Relaxed structures: LiMgN

One point defect at a time was put into LiMgN: N vacancy; Mg vacancy; H interstitial. The perfect cell has 24 atoms. Its lattice was held, and the atoms relaxed.

A neutral N vacancy in LiMgN (Pnma), 24-atom cell, spin-polarized, relaxed in PBEsol (VASP):
23
Lattice="-3.4799 -4.9894 0 3.4799 -4.9894 0 0 0 7.1506" pbc="T T T"
Li -1.007 -7.533 0.663
Li -0.733 -2.544 0.663
N 0.87 -3.812 0.833
Mg -0.803 -5.108 1.066
Mg 2.543 -5.108 1.066
Mg 0.87 -7.662 2.523
Mg 0.87 -2.662 2.567
N -0.86 -6.37 2.723
N -0.88 -1.381 2.723
Li -2.61 -5.265 2.997
Li 0.87 -5.228 2.983
Li -0.865 -4.824 4.265
Li 2.605 -4.824 4.265
N 0.87 -8.65 4.422
N 0.87 -3.64 4.439
Mg -0.849 -7.387 4.6
Mg -0.891 -2.397 4.6
Mg -2.61 -4.884 6.084
Mg 0.87 -4.836 6.118
N -0.872 -6.113 6.287
N 2.612 -6.113 6.287
Li 0.87 -7.23 6.415
Li 0.87 -2.337 6.362

A neutral Mg vacancy in LiMgN (Pnma), 24-atom cell, spin-polarized, relaxed in PBEsol (VASP):
23
Lattice="-3.4799 -4.9894 0 3.4799 -4.9894 0 0 0 7.1506" pbc="T T T"
Li -0.87 -7.502 0.555
Li -0.87 -2.515 0.7
N 0.863 -8.703 0.786
N 0.877 -3.713 0.786
Mg 2.61 -4.953 1.008
Mg -0.87 -4.987 1.086
Mg 0.869 -7.506 2.519
Mg 0.871 -2.517 2.519
N -0.87 -1.348 2.544
N -0.87 -6.241 2.749
Li -2.943 -5.076 3.228
Li 1.203 -5.076 3.228
Li -0.87 -4.564 4.115
N 0.911 -8.457 4.446
N 0.829 -3.468 4.446
Li -0.87 -2.111 4.528
Mg -0.87 -7.312 4.595
Mg -2.627 -4.808 6.061
Mg 0.887 -4.808 6.061
Li 0.985 -7.294 6.311
N 2.61 -6.053 6.34
N -0.87 -6.042 6.28
Li 0.755 -2.304 6.311

A neutral H interstitial in LiMgN (Pnma), 24-atom cell, relaxed in PBEsol (VASP):
25
Lattice="-3.4799 -4.9894 0 3.4799 -4.9894 0 0 0 7.1506" pbc="T T T"
Li -0.788 -7.578 0.744
H 0.87 -2.969 0.745
Li -0.952 -2.588 0.744
N -2.61 -3.784 0.893
Mg -0.979 -5.13 1.116
Mg 2.719 -5.13 1.116
N 0.87 -3.984 1.064
Mg 0.87 -7.589 2.609
Mg 0.87 -2.563 2.742
N -0.865 -6.33 2.804
N -0.875 -1.34 2.804
Li 0.87 -5.138 2.938
Li -2.61 -5.148 3.072
Li -0.837 -4.836 4.355
Li 2.577 -4.836 4.355
N 0.87 -8.642 4.479
N 0.87 -3.587 4.578
Mg -0.795 -7.363 4.673
Mg -0.945 -2.374 4.673
Mg 0.87 -4.89 6.203
Mg -2.61 -4.821 6.174
Li 0.87 -2.201 6.223
N -0.869 -6.119 6.357
N 2.609 -6.119 6.357
Li 0.87 -7.29 6.534
